Computed properties of Y2ZrCu6 (P6/mmm)

The starting structure is a calculated one from the Alexandria database (agm005599922).

The geometry is from r2SCAN (our DFT code, 500 eV cutoff) under symmetry constraints. Single-point runs followed with the hybrid HSE06 (our DFT code). Values from PBEsol (our DFT code) and the machine-learned potential PET-OMat-S follow a separate relaxation.

Computing times, on virtual CPUs of a shared AMD EPYC server
Method | k-points | One run
r2SCAN (our DFT code) | 5×5×9 | 38 s on 1 CPU
r2SCAN (VASP) | 5×5×9 | not given
PBEsol (our DFT code) | 5×5×9 | 23 s on 1 CPU
MN15-L (VASP) | 5×5×9 | not given
r2SCAN+D3(BJ)-ATM+SOC (our DFT code) | 5×5×9 | 1.9 min on 1 CPU
HSE06 (our DFT code) | 5×5×9 | 77 s on 6 CPUs
PET-OMat-S | n/a | under 1 s on 1 CPU
One run is the wall time to compute the 9-atom cell from scratch, at fixed geometry with those k-points, plus any analysis of its bands, orbitals and charges, which differs between methods.

A machine-learned potential finds that this structure, once disturbed, distorts and gains at least 31 meV per atom. HSE06 tends to make a metal's bands too wide and its moments too large, so a GGA is often nearer to measurement. The density of states is a broadened average over interpolated bands, and can be 20% or more from the value at the Fermi level itself.

The crystal is hexagonal (P6/mmm). Its primitive cell in extended XYZ format, in Å:
9
Lattice="7.2611 0 0 -3.6306 6.2883 0 0 0 3.3803" pbc="T T T"
Cu 2.392 0 1.69
Cu 4.869 0 1.69
Cu 1.196 2.072 1.69
Cu 2.435 4.217 1.69
Cu -1.196 2.072 1.69
Cu -2.435 4.217 1.69
Y 0 4.192 0
Y 3.631 2.096 0
Zr 0 0 0

At 0 K, PBEsol finds no imaginary vibration at the zone centre, though PET-OMat-S finds it unstable, with imaginary vibration in a supercell of 36 atoms (down to 44i cm⁻¹).

Formation energy (eV/atom): r2SCAN gives −0.175, PBEsol gives −0.168, PET-OMat-S gives −0.182
Volume per atom (Å³): r2SCAN gives 17.15, PBEsol gives 16.61, PET-OMat-S gives 17.25
Bulk modulus (GPa): PBEsol gives 101, PET-OMat-S gives 84
Density of states at E_F (states/eV per atom): r2SCAN gives 0.66, HSE06 gives 0.58, PBEsol gives 0.69
Shear modulus (GPa): PBEsol gives 27, PET-OMat-S gives 19
Debye temperature from elasticity (K): PBEsol gives 255, PET-OMat-S gives 214

It has no band gap in r2SCAN. It has none in HSE06 either.